Relaxed structures from a DFT study of interstitial Li in HfO2 (P21/c)

They can include metastable forms, forms that only their symmetry keeps from distorting, and reference structures, such as a clean host or a free molecule. Many lattices were held, and may come from another functional.

A supercell with the defect (24 Hf, 1 Li and 48 O atoms, charge +1), relaxed in r2SCAN:
73
Lattice="5.95 -5.1583 -5.2013 5.95 5.1583 -5.2013 9.3195 0 5.1823" pbc="T T T"
Hf 12.665 0.206 -8.812
O 11.176 1.338 -7.886
O 11.697 -1.337 -7.679
O 13.49 0.819 -6.969
O 8.43 0.879 -6.981
Hf 10.119 -0.216 -6.701
Hf 15.238 -0.211 -6.731
Hf 7.258 -2.787 -6.293
Hf 7.28 2.392 -6.28
O 14.077 -1.749 -6.056
O 8.97 -1.725 -5.999
O 8.996 3.531 -5.985
O 10.782 1.246 -5.295
O 15.875 1.245 -5.329
O 11.281 -1.264 -5.088
O 16.369 -1.25 -5.116
O 6.21 -1.241 -5.124
O 6.189 3.924 -5.078
O 7.98 -3.454 -4.368
O 13.089 1.732 -4.384
O 8.021 1.753 -4.389
Hf 14.81 -2.365 -4.138
Hf 9.729 -2.328 -4.101
Hf 9.753 2.777 -4.124
Hf 14.819 2.789 -4.131
Hf 6.871 0.227 -3.724
Hf 11.934 0.213 -3.679
Hf 17.013 0.217 -3.704
O 8.558 4.359 -3.47
O 18.735 -0.85 -3.424
O 8.576 -0.83 -3.43
O 13.656 -0.846 -3.444
O 10.349 -3.828 -2.726
O 5.288 1.323 -2.737
O 10.358 1.328 -2.701
O 15.458 1.336 -2.729
O 5.827 -1.367 -2.56
O 10.857 -1.325 -2.494
O 15.955 -1.331 -2.524
O 10.846 3.824 -2.518
O 12.653 -4.312 -1.805
O 7.547 0.83 -1.788
O 12.662 0.852 -1.792
Hf 4.328 -0.255 -1.668
O 2.512 0.827 -1.735
Hf 9.289 -0.209 -1.513
Hf 14.391 -0.205 -1.548
Hf 6.422 -2.802 -1.068
Hf 11.495 -2.794 -1.098
Hf 6.405 2.356 -1.077
Hf 11.488 2.359 -1.089
O 13.228 -1.735 -0.858
O 8.146 -1.746 -0.836
O 13.209 3.431 -0.83
O 15.009 -3.909 -0.112
O 4.76 1.191 -0.114
O 9.921 1.246 -0.106
O 15.04 1.266 -0.14
O 5.373 -1.261 0.068
O 10.435 -1.246 0.107
Li 2.948 0.264 0.232
O 12.23 -3.437 0.786
O 7.112 1.733 0.801
O 12.223 1.72 0.811
Hf 13.955 -2.381 1.014
Hf 13.933 2.792 1.051
Hf 5.986 0.203 1.512
Hf 11.059 0.209 1.519
O 12.799 -0.865 1.734
O 7.708 -0.849 1.77
O 9.508 1.333 2.489
O 10.002 -1.321 2.704
Hf 8.422 -0.216 3.668

A supercell with the defect (48 Hf, 1 Li and 96 O atoms, charge +1), relaxed in r2SCAN:
145
Lattice="-4.2297 10.3166 -5.1886 -4.2297 -10.3166 -5.1886 -6.8102 0 10.3962" pbc="T T T"
Hf -7.699 0.217 -8.791
O -8.655 -1.323 -7.665
O -6.835 -4.308 -6.967
O -6.871 0.845 -6.946
Hf -10.237 -0.214 -6.678
Hf -7.995 -2.797 -6.267
Hf -8.005 2.389 -6.251
O -6.272 -1.732 -6.03
O -6.274 3.439 -6.004
O -4.492 -9.061 -5.273
O -4.477 -3.909 -5.297
O -9.564 1.251 -5.285
O -4.481 1.254 -5.302
O -4.462 6.426 -5.294
O -9.069 -1.249 -5.095
O -7.274 -3.423 -4.37
O -7.262 1.749 -4.364
O -7.275 6.888 -4.364
Hf -5.565 -7.508 -4.112
Hf -10.617 -2.405 -4.139
Hf -5.54 -2.368 -4.117
Hf -5.534 2.804 -4.107
Hf -5.562 7.947 -4.107
Hf -8.432 -4.952 -3.669
Hf -3.35 -4.936 -3.67
Hf -8.391 0.217 -3.704
Hf -3.343 0.214 -3.672
Hf -8.434 5.372 -3.663
Hf -3.335 5.38 -3.671
O -6.71 -6.001 -3.406
O -11.784 -0.876 -3.428
O -6.682 -0.835 -3.43
O -6.707 4.312 -3.408
O -4.954 -8.963 -2.673
O -9.997 -3.844 -2.695
O -4.913 -3.825 -2.7
O -9.979 1.314 -2.711
O -4.907 1.334 -2.699
O -4.906 6.493 -2.699
O -4.41 -6.481 -2.484
O -9.442 -1.376 -2.535
O -4.406 -1.33 -2.486
O -9.508 3.815 -2.473
O -4.408 3.834 -2.484
O -7.699 -4.327 -1.772
O -2.612 -4.299 -1.775
O -7.715 0.829 -1.771
O -2.61 0.855 -1.774
O -7.706 6 -1.77
O -12.754 0.822 -1.709
Hf -10.938 -0.259 -1.646
Hf -5.974 -5.374 -1.507
Hf -5.974 -0.215 -1.512
Hf -5.983 4.937 -1.517
Hf -8.837 -2.816 -1.068
Hf -3.778 -2.79 -1.076
Hf -8.865 2.358 -1.066
Hf -3.779 2.365 -1.075
Hf -8.873 7.515 -1.071
O -7.141 -6.893 -0.804
O -7.125 -1.742 -0.819
O -2.05 -1.73 -0.812
O -12.227 -1.63 -0.763
O -7.152 3.416 -0.817
O -2.057 3.435 -0.814
O -7.14 8.567 -0.824
O -10.432 -3.903 -0.092
O -5.338 -3.912 -0.1
O -10.508 1.191 -0.094
O -5.35 1.247 -0.102
O -10.43 6.4 -0.089
O -5.334 6.4 -0.109
O -9.932 -6.406 0.122
O -4.844 -6.407 0.117
O -9.898 -1.263 0.086
O -4.839 -1.248 0.117
O -9.935 3.896 0.129
O -4.858 3.905 0.114
Li -12.315 0.27 0.254
O -8.131 -8.596 0.847
O -13.204 -3.411 0.837
O -8.121 -3.442 0.823
O -8.16 1.728 0.818
O -3.054 1.737 0.826
O -8.122 6.874 0.815
O -13.233 1.708 0.853
Hf -6.411 -7.523 1.084
Hf -11.472 -2.383 1.093
Hf -6.402 -2.368 1.088
Hf -11.492 2.844 1.119
Hf -6.416 2.789 1.089
Hf -9.289 -4.949 1.534
Hf -9.285 0.202 1.531
Hf -4.21 0.216 1.524
Hf -9.289 5.384 1.536
O -12.664 -0.791 1.749
O -7.574 -6.017 1.798
O -7.571 -0.857 1.789
O -2.475 -0.834 1.782
O -12.665 4.318 1.806
O -7.58 4.299 1.797
O -10.852 -3.831 2.505
O -5.772 -3.834 2.498
O -10.866 1.341 2.495
O -5.783 1.329 2.497
O -10.852 6.498 2.51
O -10.36 -6.491 2.72
O -10.382 -1.33 2.702
O -5.276 -1.333 2.714
O -10.362 3.844 2.726
O -5.274 3.822 2.711
O -10.356 8.995 2.73
O -8.558 -4.306 3.425
O -8.566 0.847 3.421
O -3.495 0.84 3.434
O -8.54 6.047 3.422
Hf -11.926 -5.373 3.691
Hf -6.842 -5.376 3.687
Hf -11.936 -0.199 3.69
Hf -6.836 -0.215 3.69
Hf -6.835 4.942 3.684
Hf -11.926 4.963 3.703
Hf -9.73 -7.945 4.127
Hf -9.72 -2.791 4.129
Hf -9.72 2.367 4.128
Hf -4.642 2.365 4.128
Hf -9.709 7.545 4.137
O -8.011 -6.882 4.407
O -8 -1.727 4.389
O -8.002 3.434 4.39
O -6.2 1.246 5.106
O -10.789 -6.41 5.315
O -10.791 -1.243 5.306
O -5.698 -1.25 5.32
O -10.787 3.921 5.317
O -10.796 9.084 5.33
O -8.992 -3.426 6.023
O -8.99 1.73 6.022
Hf -7.27 -2.363 6.288
Hf -7.268 2.794 6.284
Hf -5.063 0.207 6.734
O -8.425 -0.846 6.991
O -8.425 4.313 6.983
O -6.609 1.332 7.709
Hf -7.706 -0.213 8.888

A supercell with the defect (24 Hf, 1 Li and 48 O atoms, charge +1), relaxed in HSE06:
73
Lattice="5.9533 -5.1465 -5.1997 5.9533 5.1465 -5.1997 9.3196 0 5.1751" pbc="T T T"
Hf 12.674 0.207 -8.809
O 11.189 1.334 -7.885
O 11.696 -1.33 -7.676
O 13.504 0.832 -6.982
O 8.443 0.89 -6.991
Hf 10.123 -0.214 -6.701
Hf 15.242 -0.208 -6.731
Hf 7.265 -2.779 -6.287
Hf 7.286 2.388 -6.274
O 8.967 -1.707 -5.983
O 14.074 -1.731 -6.042
O 8.993 3.535 -5.971
O 10.795 1.246 -5.295
O 15.888 1.246 -5.331
O 11.279 -1.261 -5.086
O 6.206 -1.24 -5.119
O 16.366 -1.247 -5.114
O 6.184 3.914 -5.074
O 7.991 -3.455 -4.376
O 8.034 1.738 -4.401
O 13.102 1.715 -4.398
Hf 14.814 -2.359 -4.141
Hf 9.732 -2.319 -4.101
Hf 9.757 2.77 -4.125
Hf 14.822 2.784 -4.133
Hf 6.875 0.227 -3.719
Hf 11.941 0.214 -3.676
Hf 17.02 0.218 -3.703
O 8.557 4.342 -3.46
O 13.652 -0.857 -3.431
O 18.733 -0.86 -3.413
O 8.57 -0.839 -3.415
O 10.359 -3.82 -2.729
O 5.296 1.319 -2.736
O 10.37 1.324 -2.703
O 15.47 1.332 -2.732
O 5.82 -1.359 -2.556
O 10.852 -1.319 -2.493
O 15.953 -1.325 -2.524
O 10.841 3.818 -2.516
O 12.665 -4.287 -1.82
O 7.559 0.845 -1.802
O 12.674 0.865 -1.807
Hf 4.323 -0.251 -1.667
O 2.52 0.838 -1.745
Hf 14.394 -0.203 -1.552
Hf 9.29 -0.207 -1.516
Hf 6.425 -2.794 -1.067
Hf 11.499 -2.786 -1.098
Hf 6.408 2.353 -1.075
Hf 11.493 2.355 -1.089
O 8.138 -1.727 -0.822
O 13.222 -1.717 -0.846
O 13.203 3.438 -0.818
O 15.021 -3.897 -0.117
O 4.769 1.193 -0.115
O 9.931 1.247 -0.109
O 15.051 1.265 -0.144
O 5.365 -1.259 0.07
O 10.429 -1.244 0.106
Li 2.965 0.259 0.257
O 12.242 -3.441 0.769
O 7.122 1.717 0.786
O 12.233 1.704 0.795
Hf 13.957 -2.373 1.009
Hf 13.934 2.787 1.045
Hf 5.989 0.203 1.513
Hf 11.062 0.21 1.517
O 12.791 -0.875 1.743
O 7.7 -0.86 1.782
O 9.517 1.33 2.484
O 9.996 -1.315 2.701
Hf 8.421 -0.215 3.662

A supercell with the defect (24 Hf, 1 Li and 48 O atoms, charge +1), relaxed in PBEsol:
73
Lattice="5.9388 -5.1564 -5.1834 5.9388 5.1564 -5.1834 9.2859 0 5.1461" pbc="T T T"
Hf 12.634 0.21 -8.783
O 11.147 1.343 -7.851
O 11.675 -1.339 -7.661
O 13.452 0.803 -6.934
O 8.406 0.862 -6.942
Hf 10.104 -0.221 -6.68
Hf 15.206 -0.216 -6.713
Hf 7.24 -2.791 -6.268
Hf 7.26 2.385 -6.256
O 14.051 -1.764 -6.053
O 8.959 -1.74 -5.993
O 8.982 3.512 -5.982
O 10.753 1.245 -5.274
O 15.83 1.244 -5.312
O 11.26 -1.258 -5.083
O 6.204 -1.238 -5.112
O 16.333 -1.247 -5.116
O 6.183 3.924 -5.068
O 7.996 1.767 -4.363
O 13.047 1.752 -4.361
O 7.957 -3.438 -4.34
Hf 14.777 -2.358 -4.134
Hf 9.712 -2.319 -4.092
Hf 9.733 2.784 -4.116
Hf 14.786 2.795 -4.128
Hf 6.849 0.233 -3.711
Hf 11.898 0.221 -3.673
Hf 16.963 0.224 -3.703
O 13.63 -0.825 -3.458
O 8.536 4.364 -3.467
O 8.562 -0.813 -3.435
O 18.694 -0.831 -3.445
O 10.316 -3.824 -2.716
O 5.273 1.327 -2.721
O 10.324 1.331 -2.691
O 15.411 1.339 -2.723
O 5.82 -1.369 -2.561
O 10.835 -1.324 -2.5
O 15.918 -1.332 -2.536
O 10.822 3.823 -2.525
O 12.609 -4.327 -1.794
O 7.519 0.814 -1.771
O 12.618 0.835 -1.781
Hf 4.321 -0.259 -1.662
O 2.504 0.815 -1.717
Hf 14.356 -0.209 -1.557
Hf 9.269 -0.213 -1.515
Hf 6.4 -2.806 -1.07
Hf 11.457 -2.797 -1.104
Hf 6.382 2.351 -1.077
Hf 11.45 2.354 -1.095
O 8.131 -1.761 -0.855
O 13.199 -1.752 -0.885
O 13.179 3.414 -0.856
O 14.962 -3.91 -0.12
O 4.745 1.194 -0.111
O 9.887 1.245 -0.107
O 14.989 1.263 -0.147
O 5.359 -1.255 0.055
O 10.41 -1.242 0.086
Li 2.948 0.287 0.241
O 12.186 -3.416 0.785
O 12.178 1.739 0.808
O 7.083 1.752 0.808
Hf 13.919 -2.373 0.995
Hf 13.896 2.797 1.03
Hf 5.962 0.21 1.5
Hf 11.021 0.216 1.5
O 7.692 -0.83 1.737
O 12.767 -0.846 1.694
O 9.472 1.335 2.476
O 9.975 -1.322 2.671
Hf 8.398 -0.221 3.641
